Relaxed structures from a DFT study of interstitial Mg in HfO2 (Pca21)

They can include metastable forms and reference structures, such as a clean host or a free molecule. Learned potentials proposed many of the starting structures, and made any amorphous part.

A periodic cell (Hf64MgO128, charge +2), relaxed in r2SCAN:
193
Lattice="0 10.0601 10.1175 0 10.0601 -10.1175 -10.4923 10.0601 0" pbc="T T T"
O -1.09 10.181 -8.816
O -3.821 14.908 -8.846
O -6.436 15.296 -8.846
O -1.916 12.901 -8.324
O -7.12 17.948 -8.292
Hf -5.408 13.917 -7.58
Hf -8.02 16.258 -7.572
Hf -0.235 8.807 -7.483
Hf -2.793 11.251 -7.549
O -9.336 19.98 -6.363
O -1.464 10.221 -6.281
O -4.036 14.91 -6.317
O -6.662 15.28 -6.314
O -3.344 12.235 -5.764
O -5.947 12.919 -5.774
O -0.74 12.91 -5.781
O -8.609 17.291 -5.81
O -3.334 17.275 -5.786
O -5.951 17.932 -5.779
O -0.739 7.854 -5.748
O -8.65 22.338 -5.623
Hf -5.082 11.235 -5.051
Hf -7.686 18.922 -5.051
Hf -2.498 8.863 -5.024
Hf -7.683 13.905 -5.046
Hf -2.459 13.925 -5.045
Hf -10.313 16.232 -5.034
Hf -5.072 16.259 -5.043
Hf -10.394 21.299 -5.007
O -1.195 5.208 -3.782
O -3.85 9.866 -3.789
O -6.471 10.248 -3.793
O -1.23 10.228 -3.777
O -9.066 14.904 -3.791
O -3.839 14.885 -3.778
O -6.443 15.26 -3.787
O -1.216 15.272 -3.786
O -9.087 19.926 -3.82
O -3.833 19.929 -3.79
O -6.454 20.309 -3.81
O -9.081 24.956 -3.785
O -1.893 12.899 -3.271
O -9.765 17.266 -3.258
O -7.148 17.949 -3.267
O -7.149 22.98 -3.255
O -1.907 7.884 -3.229
O -4.524 12.214 -3.225
O -7.144 12.903 -3.246
O -4.534 17.26 -3.243
O -1.921 17.942 -3.245
O -9.812 22.261 -3.193
Hf -8.084 11.21 -2.621
Hf -2.748 11.214 -2.565
Hf -0.167 3.845 -2.513
Hf -2.784 6.207 -2.514
Hf -5.432 8.884 -2.52
Hf -0.145 8.889 -2.527
Hf -5.403 13.885 -2.516
Hf -0.162 13.908 -2.51
Hf -8.032 16.286 -2.543
Hf -2.797 16.262 -2.526
Hf -5.399 18.959 -2.524
Hf -8.032 21.292 -2.534
O -1.401 5.222 -1.259
O -3.975 9.843 -1.266
O -6.775 10.22 -1.267
O -1.376 10.259 -1.257
O -9.281 14.947 -1.269
O -6.625 15.283 -1.285
O -1.396 15.296 -1.264
O -9.251 19.924 -1.276
O -4.03 19.929 -1.256
O -6.641 20.312 -1.276
O -9.269 24.96 -1.263
O -4.03 14.885 -1.249
O -3.203 12.283 -0.779
O -8.612 12.365 -0.799
O -8.578 27.299 -0.762
O -0.697 2.866 -0.713
O -3.298 7.195 -0.71
O -5.936 7.865 -0.742
O -0.657 7.892 -0.728
O -0.656 12.951 -0.693
O -8.541 17.255 -0.715
O -3.311 17.259 -0.713
O -5.933 17.945 -0.727
O -0.704 17.943 -0.724
O -8.536 22.293 -0.724
O -3.326 22.308 -0.731
O -5.933 22.985 -0.708
O -5.967 12.799 -0.638
Hf -2.446 3.859 0.004
Hf -5.041 6.188 0.004
Hf -7.66 8.729 0.043
Hf -2.37 8.854 0.01
Hf -4.709 11.243 0.047
Hf -10.342 11.25 0.041
Hf -2.392 13.969 0.016
Hf -7.733 14.114 -0.033
Hf -10.32 16.282 0.017
Hf -5.039 16.285 0.005
Hf -2.43 18.94 0.019
Hf -7.672 18.953 0
Hf -10.279 21.302 0.001
Hf -5.051 21.301 0.011
Hf -7.684 23.978 0.008
Hf -10.314 26.325 -0.011
Mg -7.308 11.45 0.203
O -8.692 10.226 1.117
O -6.154 10.186 1.165
O -1.203 5.219 1.269
O -3.621 9.93 1.292
O -1.103 10.245 1.286
O -9.067 14.934 1.274
O -3.811 14.91 1.27
O -6.449 15.258 1.255
O -1.177 15.304 1.278
O -9.02 19.947 1.26
O -3.772 19.954 1.277
O -6.413 20.302 1.262
O -9.062 25.005 1.271
O -7.192 12.822 1.686
O -9.706 27.449 1.723
O -4.496 7.236 1.777
O -1.864 7.866 1.804
O -4.427 12.277 1.822
O -1.868 12.933 1.797
O -9.759 17.273 1.809
O -4.528 17.264 1.808
O -7.143 17.944 1.812
O -1.922 17.92 1.835
O -9.745 22.314 1.808
O -4.532 22.296 1.825
O -7.146 22.992 1.813
O -9.813 12.271 1.884
Hf -2.783 6.212 2.537
Hf -5.354 8.884 2.548
Hf -0.131 8.884 2.541
Hf -5.406 13.912 2.516
Hf -0.145 13.915 2.535
Hf -5.402 18.949 2.534
Hf -8.015 21.303 2.532
Hf -0.193 3.877 2.555
Hf -2.687 11.273 2.602
Hf -2.796 16.243 2.55
Hf -8.035 16.295 2.56
Hf -8.083 11.361 2.814
O -1.422 5.224 3.807
O -4.025 9.894 3.8
O -6.673 10.21 3.777
O -1.387 10.229 3.824
O -9.28 14.9 3.806
O -4.054 14.874 3.794
O -6.645 15.266 3.785
O -1.41 15.269 3.808
O -9.261 19.934 3.785
O -4.054 19.928 3.809
O -6.649 20.307 3.795
O -9.273 24.971 3.798
O -6.046 12.832 4.223
O -0.72 12.893 4.312
O -3.339 17.242 4.343
O -8.574 17.256 4.348
O -5.954 17.936 4.329
O -0.699 7.882 4.351
O -3.331 12.243 4.375
O -8.57 22.288 4.35
Hf -7.684 18.939 5.048
Hf -10.322 21.284 5.048
Hf -2.441 8.871 5.084
Hf -5.062 11.23 5.068
Hf -2.442 13.918 5.086
Hf -7.681 13.974 5.099
Hf -10.332 16.268 5.081
Hf -5.069 16.265 5.067
O -1.209 10.254 6.344
O -3.825 14.914 6.326
O -6.447 15.27 6.318
O -9.094 19.905 6.296
O -9.791 22.298 6.83
O -4.539 12.239 6.854
O -1.908 12.921 6.883
O -9.786 17.259 6.879
O -4.532 17.281 6.866
O -7.151 17.939 6.856
Hf -0.176 8.888 7.607
Hf -2.79 11.23 7.599
Hf -5.407 13.908 7.612
Hf -8.035 16.254 7.578
O -9.346 19.988 8.839
O -1.438 10.26 8.889
O -4.022 14.902 8.854
O -6.65 15.277 8.85

A periodic cell (Hf64MgO128), relaxed in r2SCAN:
193
Lattice="0 10.0601 10.1175 0 10.0601 -10.1175 -10.4923 10.0601 0" pbc="T T T"
O -6.132 15.199 -9.003
O -1.203 10.238 -8.858
O -3.687 14.791 -8.762
O -9.083 19.954 -8.846
O -7.201 17.854 -8.432
O -1.852 12.865 -8.329
Hf -0.188 8.902 -7.577
Hf -2.791 11.24 -7.584
Hf -5.324 13.936 -7.61
Hf -8.08 16.365 -7.369
O -6.65 15.259 -6.368
O -1.42 10.248 -6.318
O -4.008 14.913 -6.298
O -9.283 19.928 -6.316
O -0.727 7.872 -5.816
O -3.322 12.24 -5.794
O -5.944 12.901 -5.767
O -0.701 12.91 -5.768
O -6.031 17.921 -5.796
O -8.579 22.283 -5.78
O -8.631 17.293 -5.659
O -3.298 17.267 -5.681
Hf -2.462 8.883 -5.064
Hf -7.66 13.902 -5.07
Hf -2.451 13.923 -5.059
Hf -5.035 16.277 -5.073
Hf -5.062 11.227 -5.026
Hf -10.383 16.273 -5.027
Hf -7.694 18.99 -5.013
Hf -10.336 21.289 -5.04
O -1.225 5.183 -3.814
O -3.792 9.85 -3.767
O -6.401 10.198 -3.768
O -1.204 10.232 -3.791
O -9.084 14.895 -3.835
O -3.835 14.902 -3.788
O -6.452 15.287 -3.825
O -1.219 15.292 -3.791
O -9.09 19.925 -3.779
O -3.821 19.946 -3.788
O -6.45 20.3 -3.796
O -9.108 24.92 -3.846
O -1.85 7.83 -3.357
O -4.529 12.239 -3.253
O -7.151 12.916 -3.274
O -1.933 12.911 -3.256
O -7.145 22.954 -3.283
O -9.807 17.231 -3.204
O -4.556 17.261 -3.238
O -7.171 17.961 -3.227
O -1.923 17.971 -3.206
O -9.787 22.287 -3.248
Hf -2.792 6.193 -2.632
Hf -0.156 3.86 -2.546
Hf -0.195 8.877 -2.508
Hf -8.008 11.242 -2.539
Hf -2.794 11.217 -2.488
Hf -5.396 13.929 -2.546
Hf -0.202 13.909 -2.532
Hf -8.037 16.256 -2.546
Hf -2.798 16.263 -2.528
Hf -5.412 18.94 -2.511
Hf -8.04 21.286 -2.542
Hf -5.315 8.775 -2.442
O -1.39 5.255 -1.293
O -4.097 9.988 -1.269
O -6.655 10.248 -1.273
O -1.413 10.207 -1.257
O -9.257 14.879 -1.289
O -4.045 14.906 -1.265
O -6.65 15.282 -1.288
O -9.284 19.904 -1.26
O -4.028 19.933 -1.264
O -6.661 20.303 -1.268
O -9.407 25.023 -1.305
O -6.877 25.216 -1.347
O -3.44 7.527 -1.18
O -1.461 15.282 -1.241
O -8.587 22.26 -0.769
O -8.575 27.42 -0.793
O -0.668 2.867 -0.747
O -0.699 7.864 -0.672
O -8.549 12.22 -0.715
O -3.321 12.258 -0.697
O -5.942 12.919 -0.742
O -0.713 12.889 -0.741
O -8.552 17.25 -0.721
O -3.326 17.273 -0.725
O -5.94 17.956 -0.71
O -0.685 17.955 -0.721
O -3.302 22.298 -0.711
O -5.931 22.941 -0.747
O -5.937 7.816 -0.606
Hf -2.376 3.855 0.002
Hf -7.739 9.064 -0.031
Hf -10.332 11.257 0.007
Hf -5.064 11.256 0.006
Hf -7.674 13.919 -0.016
Hf -2.429 13.907 0.013
Hf -10.285 16.236 -0.006
Hf -5.06 16.269 -0.002
Hf -7.694 18.941 -0.001
Hf -2.441 18.947 -0.006
Hf -10.341 21.265 -0.022
Hf -5.04 21.275 0.008
Hf -7.658 23.813 0.042
Hf -10.324 26.337 0.024
Hf -2.401 8.743 0.136
Mg -7.15 26.53 0.119
Hf -4.461 6.333 0.159
O -8.69 25.302 1.087
O -9.018 14.913 1.249
O -6.414 15.262 1.244
O -1.097 5.166 1.264
O -3.854 9.821 1.27
O -6.483 10.242 1.266
O -1.179 10.277 1.286
O -3.778 14.913 1.258
O -1.077 15.197 1.283
O -3.817 19.915 1.265
O -9.059 19.971 1.275
O -6.441 20.312 1.265
O -9.704 22.409 1.715
O -9.756 12.239 1.799
O -4.522 12.213 1.819
O -7.142 12.906 1.796
O -1.925 12.883 1.846
O -9.773 17.269 1.819
O -4.537 17.254 1.812
O -1.909 17.921 1.772
O -7.156 17.953 1.795
O -4.519 22.27 1.797
O -7.111 22.971 1.824
O -9.815 27.351 1.866
O -1.868 8.026 2.024
O -4.574 7.181 2.067
Hf -0.14 3.844 2.549
Hf -2.722 6.257 2.506
Hf -2.795 11.176 2.53
Hf -8.042 11.255 2.546
Hf -5.402 13.903 2.515
Hf -8.023 16.272 2.526
Hf -2.783 16.271 2.539
Hf -5.408 18.944 2.528
Hf -8.006 21.29 2.549
Hf -5.434 8.901 2.558
Hf -0.112 8.907 2.574
Hf -0.23 13.824 2.624
O -9.325 25 3.734
O -1.365 5.212 3.792
O -4.044 9.854 3.803
O -6.66 10.246 3.797
O -1.384 10.277 3.823
O -9.25 14.897 3.769
O -4.038 14.872 3.776
O -1.455 15.25 3.81
O -6.653 15.255 3.762
O -4.04 19.927 3.804
O -9.243 19.957 3.817
O -6.652 20.307 3.807
O -3.328 12.202 4.342
O -5.948 12.898 4.314
O -3.334 17.256 4.293
O -5.964 17.925 4.292
O -8.602 22.331 4.303
O -0.656 7.922 4.402
O -0.722 12.896 4.378
O -8.555 17.252 4.354
Hf -7.683 13.899 5.035
Hf -5.089 16.243 4.998
Hf -10.331 16.25 5.029
Hf -2.426 8.883 5.081
Hf -5.062 11.242 5.08
Hf -2.491 13.885 5.069
Hf -7.648 18.928 5.101
Hf -10.301 21.27 5.094
O -1.187 10.251 6.347
O -3.864 14.869 6.304
O -6.475 15.27 6.286
O -9.049 19.935 6.334
O -4.545 17.238 6.712
O -9.803 17.262 6.834
O -4.541 12.255 6.876
O -1.912 12.912 6.876
O -7.132 17.917 6.89
O -9.763 22.296 6.868
Hf -8.103 16.225 7.473
Hf -0.167 8.875 7.594
Hf -2.792 11.242 7.604
Hf -5.442 13.94 7.614
O -9.294 19.97 8.85
O -1.407 10.257 8.857
O -3.96 14.942 8.861

A periodic cell (Hf64MgO128, charge -2), relaxed in r2SCAN:
193
Lattice="0 10.0601 10.1175 0 10.0601 -10.1175 -10.4923 10.0601 0" pbc="T T T"
O -1.111 10.216 -8.85
O -3.828 14.866 -8.824
O -6.431 15.294 -8.837
O -1.802 12.878 -8.252
O -7.093 17.896 -8.268
Hf -2.759 11.249 -7.566
Hf -5.397 13.92 -7.579
Hf -8.026 16.236 -7.551
Hf -0.144 8.894 -7.541
O -1.427 10.224 -6.318
O -4.043 14.925 -6.308
O -6.654 15.272 -6.309
O -9.241 19.887 -6.341
O -0.704 7.875 -5.788
O -5.924 12.922 -5.762
O -8.57 17.262 -5.773
O -3.325 17.274 -5.752
O -5.947 17.944 -5.776
O -3.288 12.233 -5.75
O -0.682 13.045 -5.379
Hf -5.053 11.233 -5.053
Hf -7.686 18.994 -5.097
Hf -2.465 8.885 -5.048
Hf -7.679 13.911 -5.038
Hf -2.482 13.962 -5.001
Hf -10.309 16.269 -5.037
Hf -5.077 16.281 -5.039
Hf -10.298 21.307 -4.998
O -8.315 21.926 -4.951
O -1.207 5.21 -3.808
O -3.861 9.85 -3.799
O -1.281 10.237 -3.787
O -6.458 10.258 -3.79
O -9.067 14.899 -3.788
O -3.875 14.907 -3.762
O -6.453 15.271 -3.784
O -9.151 19.803 -3.778
O -3.841 19.939 -3.79
O -6.45 20.293 -3.812
O -9.148 24.924 -3.766
O -1.274 15.333 -3.744
O -1.902 7.869 -3.256
O -7.142 12.905 -3.271
O -7.157 17.946 -3.259
O -4.531 12.214 -3.24
O -9.804 17.224 -3.222
O -4.544 17.271 -3.229
O -1.941 17.959 -3.244
O -1.992 12.979 -3.124
O -7.167 23.084 -3.058
O -9.909 22.198 -3
Hf -8.075 11.204 -2.618
Hf -2.758 11.21 -2.556
Hf -8.059 21.328 -2.629
Hf -0.173 3.863 -2.539
Hf -2.789 6.202 -2.518
Hf -5.442 8.872 -2.512
Hf -0.157 8.894 -2.524
Hf -5.422 13.883 -2.514
Hf -0.201 13.909 -2.506
Hf -8.043 16.299 -2.53
Hf -2.812 16.273 -2.519
Hf -5.426 18.968 -2.523
O -1.398 5.205 -1.288
O -4.007 9.865 -1.266
O -6.834 10.178 -1.259
O -1.384 10.251 -1.255
O -9.295 14.922 -1.25
O -6.643 15.269 -1.27
O -9.255 19.924 -1.266
O -4.058 19.942 -1.257
O -6.66 20.331 -1.299
O -1.487 20.287 -1.262
O -9.272 24.953 -1.256
O -4.039 14.891 -1.243
O -1.405 15.315 -1.24
O -8.556 12.326 -0.864
O -0.721 2.846 -0.789
O -8.574 27.284 -0.77
O -3.288 7.21 -0.717
O -5.917 7.833 -0.749
O -0.662 7.883 -0.697
O -3.195 12.26 -0.727
O -5.943 12.791 -0.714
O -8.539 17.269 -0.722
O -3.319 17.266 -0.706
O -0.692 17.95 -0.72
O -5.936 17.951 -0.718
O -8.51 22.277 -0.672
O -3.308 22.308 -0.696
O -0.651 12.987 -0.626
O -5.893 23.027 -0.644
Hf -5.023 6.179 0.02
Hf -2.371 8.858 0.031
Hf -10.348 11.249 -0.028
Hf -2.406 13.97 0.025
Hf -7.743 14.064 -0.003
Hf -5.055 16.276 0.016
Hf -2.438 18.938 0.02
Hf -7.685 18.972 -0.024
Hf -10.261 21.319 -0.023
Hf -5.048 21.318 0.007
Hf -7.673 23.973 -0.003
Hf -10.308 26.322 -0.01
Hf -2.373 3.874 0.062
Hf -7.648 8.675 0.09
Hf -4.768 11.27 0.053
Hf -10.325 16.253 0.067
Mg -7.44 11.348 0.342
O -8.819 10.053 1.107
O -6.143 10.08 1.089
O -1.279 5.312 1.228
O -3.629 9.935 1.295
O -1.1 10.272 1.278
O -3.805 14.933 1.273
O -9.008 14.991 1.292
O -6.435 15.266 1.256
O -1.174 15.313 1.282
O -3.78 19.95 1.269
O -9.018 19.96 1.254
O -6.413 20.318 1.255
O -9.057 24.986 1.274
O -9.634 12.349 1.524
O -7.077 12.786 1.609
O -9.698 27.417 1.74
O -4.473 7.223 1.782
O -4.433 12.273 1.834
O -1.884 12.958 1.825
O -9.758 17.312 1.811
O -4.52 17.285 1.804
O -1.892 17.939 1.823
O -7.14 17.961 1.814
O -9.749 22.312 1.824
O -4.509 22.291 1.848
O -7.139 22.999 1.832
O -1.879 7.914 1.852
Hf -2.732 6.172 2.537
Hf -5.349 8.898 2.548
Hf -0.131 8.908 2.537
Hf -5.47 13.903 2.537
Hf -0.147 13.924 2.529
Hf -5.406 18.96 2.528
Hf -8.014 21.31 2.523
Hf -2.695 11.278 2.585
Hf -8.036 16.304 2.586
Hf -2.786 16.272 2.551
Hf -10.434 13.627 2.882
Hf -8.275 11.628 3.024
O -6.609 10.247 3.747
O -1.427 5.223 3.846
O -3.989 9.878 3.798
O -1.38 10.261 3.817
O -4.043 14.879 3.794
O -6.626 15.302 3.784
O -1.407 15.283 3.798
O -4.032 19.933 3.798
O -9.255 19.964 3.768
O -6.634 20.326 3.79
O -9.28 24.97 3.802
O -9.305 15.058 3.879
O -6.014 12.866 4.276
O -0.715 12.912 4.314
O -3.33 17.252 4.342
O -5.938 17.952 4.328
O -8.559 22.302 4.341
O -0.701 7.926 4.359
O -3.33 12.235 4.374
O -8.589 17.323 4.36
Hf -5.087 11.215 5.036
Hf -7.788 13.875 5.044
Hf -7.674 18.952 5.048
Hf -10.318 21.297 5.042
Hf -2.451 8.892 5.072
Hf -2.455 13.929 5.061
Hf -5.087 16.249 5.058
Hf -10.381 16.297 5.103
O -1.214 10.27 6.33
O -3.834 14.915 6.322
O -6.466 15.296 6.309
O -9.094 19.911 6.264
O -9.79 22.312 6.805
O -4.567 12.239 6.871
O -1.924 12.924 6.852
O -9.787 17.261 6.9
O -4.54 17.273 6.876
O -7.163 17.938 6.852
Hf -0.193 8.894 7.587
Hf -2.812 11.255 7.599
Hf -5.419 13.932 7.611
Hf -8.038 16.216 7.551
O -9.4 20.035 8.75
O -4.004 14.913 8.87
O -6.646 15.296 8.859

A periodic cell (Hf64MgO128, charge -1, atomic moments summing to 0.7 μB), relaxed in r2SCAN:
193
Lattice="0 10.0601 10.1175 0 10.0601 -10.1175 -10.4923 10.0601 0" pbc="T T T"
O -3.845 14.88 -8.89
O -1.226 10.257 -8.841
O -6.455 15.277 -8.845
O -9.091 19.903 -8.828
O -1.984 12.931 -8.273
O -7.18 17.947 -8.292
Hf -0.192 8.887 -7.595
Hf -2.821 11.239 -7.586
Hf -5.445 13.9 -7.583
Hf -8.064 16.27 -7.57
O -1.441 10.215 -6.308
O -4.085 14.898 -6.333
O -6.718 15.263 -6.316
O -9.322 19.9 -6.3
O -0.786 7.779 -5.851
O -3.351 12.211 -5.755
O -0.748 12.896 -5.763
O -8.583 17.282 -5.757
O -3.355 17.251 -5.777
O -5.969 17.934 -5.781
O -8.615 22.258 -5.763
O -5.973 12.92 -5.745
Hf -2.481 13.899 -5.057
Hf -5.087 16.257 -5.059
Hf -10.351 21.288 -5.053
Hf -2.473 8.896 -5.028
Hf -5.094 11.229 -5.049
Hf -7.709 13.908 -5.022
Hf -10.297 16.304 -4.973
Hf -7.7 18.953 -5.029
O -1.207 5.239 -3.821
O -3.835 9.872 -3.778
O -6.447 10.231 -3.773
O -1.216 10.24 -3.78
O -9.05 14.925 -3.779
O -3.853 14.892 -3.796
O -6.446 15.281 -3.782
O -1.236 15.251 -3.81
O -9.085 19.934 -3.779
O -3.85 19.937 -3.811
O -6.446 20.333 -3.791
O -9.111 24.959 -3.768
O -1.903 7.871 -3.254
O -4.542 17.273 -3.264
O -9.78 22.304 -3.267
O -4.56 12.228 -3.235
O -7.181 12.921 -3.216
O -1.931 12.913 -3.233
O -9.765 17.292 -3.236
O -1.904 17.897 -3.224
O -7.153 17.961 -3.242
O -7.163 22.976 -3.211
Hf -2.804 6.157 -2.571
Hf -0.187 3.836 -2.452
Hf -5.412 8.87 -2.508
Hf -0.186 8.901 -2.496
Hf -8.003 11.198 -2.475
Hf -2.814 11.237 -2.508
Hf -5.426 13.916 -2.518
Hf -0.174 13.917 -2.537
Hf -8.013 16.273 -2.505
Hf -2.816 16.26 -2.535
Hf -5.403 18.966 -2.527
Hf -8.042 21.289 -2.513
O -1.346 5.344 -1.252
O -4.045 9.887 -1.251
O -9.23 14.919 -1.259
O -4.031 14.901 -1.264
O -6.634 15.296 -1.266
O -1.398 15.301 -1.305
O -9.287 19.945 -1.258
O -4.019 19.931 -1.285
O -6.658 20.301 -1.261
O -9.279 24.949 -1.255
O -6.621 10.25 -1.226
O -1.427 10.259 -1.25
O -0.701 12.915 -0.755
O -3.339 7.206 -0.738
O -5.955 7.882 -0.703
O -0.696 7.929 -0.692
O -3.356 12.251 -0.73
O -5.962 12.942 -0.694
O -8.584 17.277 -0.71
O -3.334 17.275 -0.73
O -5.953 17.945 -0.713
O -0.709 17.957 -0.686
O -8.574 22.292 -0.725
O -5.933 22.978 -0.714
O -8.564 27.321 -0.715
O -8.525 12.19 -0.631
O -0.589 2.945 -0.494
O -3.334 22.199 -0.547
Hf -2.439 3.832 -0.097
Hf -2.427 13.945 -0.082
Hf -5.074 6.185 0.004
Hf -7.687 8.879 0.014
Hf -2.455 8.851 0.002
Hf -10.299 11.237 0.036
Hf -5.078 11.268 0.026
Hf -7.749 13.943 -0.032
Hf -10.343 16.264 0.007
Hf -5.058 16.281 0.016
Hf -7.706 18.955 0.02
Hf -2.459 18.991 -0.023
Hf -10.321 21.3 0.013
Hf -5.083 21.285 0.028
Hf -7.687 23.966 0.011
Hf -10.309 26.323 0.005
O -1.153 15.249 1.212
O -1.248 5.231 1.262
O -3.857 9.884 1.258
O -1.204 10.229 1.291
O -6.458 10.262 1.293
O -9.125 14.898 1.274
O -3.71 14.941 1.26
O -6.519 15.307 1.258
O -9.095 19.947 1.268
O -3.852 19.919 1.27
O -6.487 20.302 1.285
O -9.04 24.979 1.27
O -1.933 12.826 1.691
O -4.56 7.201 1.806
O -1.961 7.89 1.816
O -7.31 12.885 1.783
O -9.84 17.274 1.827
O -4.57 17.306 1.779
O -7.206 17.95 1.821
O -1.927 17.988 1.775
O -9.78 22.316 1.763
O -7.19 22.971 1.833
O -9.797 27.33 1.808
O -9.846 12.169 1.901
O -4.546 12.363 1.867
O -4.6 22.25 1.882
Hf -0.237 3.837 2.511
Hf -2.814 6.179 2.507
Hf -5.444 8.87 2.546
Hf -2.755 11.067 2.531
Hf -0.172 13.923 2.509
Hf -5.466 18.964 2.549
Hf -0.172 8.898 2.6
Hf -8.094 11.182 2.559
Hf -5.767 13.907 2.568
Hf -8.134 16.298 2.552
Hf -2.837 16.429 2.589
Hf -8.112 21.293 2.593
Mg -3.142 13.749 2.85
O -4.383 15.066 3.607
O -1.766 14.987 3.653
O -1.485 5.189 3.788
O -4.065 9.885 3.783
O -6.689 10.227 3.808
O -1.485 10.172 3.841
O -9.403 14.892 3.809
O -6.892 15.213 3.821
O -9.279 19.911 3.804
O -4.067 19.916 3.811
O -6.681 20.33 3.823
O -9.407 25.023 3.802
O -0.766 12.803 4.106
O -3.366 12.335 4.194
O -0.742 7.844 4.343
O -6.016 17.925 4.316
O -6.059 12.883 4.359
O -8.628 17.265 4.362
O -3.383 17.293 4.362
O -8.646 22.332 4.413
Hf -2.465 8.838 5.123
Hf -5.048 11.25 5.06
Hf -7.802 13.873 5.124
Hf -10.367 16.248 5.07
Hf -5.135 16.254 5.073
Hf -7.754 18.972 5.071
Hf -10.47 21.483 5.331
Hf -2.191 13.568 5.497
O -3.86 14.898 6.26
O -6.492 15.27 6.325
O -1.188 10.116 6.402
O -9.06 19.931 6.377
O -4.488 12.276 6.811
O -9.79 17.238 6.886
O -4.535 17.267 6.867
O -7.164 17.939 6.887
O -9.784 22.202 7.162
Hf -0.122 8.858 7.637
Hf -2.724 11.282 7.601
Hf -5.405 13.935 7.566
Hf -8.042 16.265 7.604
O -2.174 13.284 7.671
O -4.045 14.921 8.829
O -1.357 10.293 8.883
O -6.654 15.276 8.856
O -9.23 19.895 8.898
